Relaxed structures: Sr2AgCu3Sb4

In Sr2AgCu3Sb4, one Sr atom in 6 was replaced by Ba or Eu. All runs used one cell of 30 atoms, in which the atoms and the lattice relaxed.

Sr2AgCu3Sb4 (C222), relaxed in PBEsol:
{"group": "C222", "cell": {"a": 6.449, "b": 6.46, "c": 10.832}, "sites": [["Ag", "2b", 0, 0.5, 0], ["Cu", "2a", 0, 0, 0], ["Cu", "4k", 0.25, 0.25, 0.372], ["Sb", "2c", 0, 0.5, 0.5], ["Sb", "2d", 0, 0, 0.5], ["Sb", "4k", 0.25, 0.25, 0.1383], ["Sr", "4k", 0.25, 0.25, 0.7571]]}

Ba substituting for Sr in Sr2AgCu3Sb4 (C222), 1 in 6, relaxed in PBEsol:
30
Lattice="4.595 4.5888 0 -9.1795 4.5784 0 0 0 10.7949" pbc="T T T"
Sb -6.86 4.564 1.49
Sb -2.316 4.6 1.49
Sb 2.299 4.587 1.456
Sr -4.587 6.88 2.623
Sr 0.006 6.873 2.623
Ba 0.002 2.293 2.655
Cu -6.866 4.565 4.033
Cu -2.31 4.599 4.033
Cu 2.299 4.587 4.021
Sb -2.302 2.291 5.41
Sb -4.588 4.582 5.407
Sb 0.002 4.592 5.406
Sb -6.875 6.873 5.41
Sb -2.291 6.876 5.408
Sb -4.583 9.161 5.406
Cu 0.002 2.293 6.772
Cu -4.589 6.879 6.768
Cu 0.008 6.873 6.768
Sr -6.884 4.581 8.166
Sr -2.292 4.583 8.166
Sr 2.299 4.587 8.187
Sb -4.597 2.293 9.297
Sb 0.002 2.293 9.318
Sb -4.579 6.87 9.297
Ag -2.315 2.315 10.78
Cu -4.588 4.582 10.79
Cu -0.022 4.61 10.78
Ag -6.861 6.849 10.78
Ag -2.291 6.876 10.786
Cu -4.559 9.142 10.78

Eu substituting for Sr in Sr2AgCu3Sb4 (C222), 1 in 6, spin-polarized, relaxed in PBEsol:
30
Lattice="4.5627 4.5606 0 -9.1163 4.5515 0 0 0 10.8051" pbc="T T T"
Cu -0.025 0.018 0.012
Ag -2.268 2.253 0.005
Ag 2.271 2.305 0.005
Cu 0.028 4.539 0.012
Cu -4.557 4.555 0
Ag -2.275 6.835 0.008
Sb -2.253 4.538 1.493
Sb -6.86 4.571 1.493
Sb 2.283 4.559 1.523
Sr -4.564 2.285 2.622
Eu 0.002 2.279 2.638
Sr -4.549 6.824 2.622
Cu -6.841 4.557 4.015
Cu -2.273 4.553 4.015
Cu 2.283 4.559 4.028
Sb 0.001 0.007 5.388
Sb -2.271 2.279 5.389
Sb 2.274 2.279 5.389
Sb -4.557 4.555 5.398
Sb 0.002 4.551 5.388
Sb -2.275 6.835 5.4
Cu -4.557 2.275 6.785
Cu 0.002 2.279 6.777
Cu -4.556 6.834 6.785
Sr -6.835 4.552 8.181
Sr -2.278 4.557 8.181
Sr 2.283 4.559 8.163
Sb 0.002 2.279 9.305
Sb -4.559 6.838 9.319
Sb 0.008 6.832 9.319
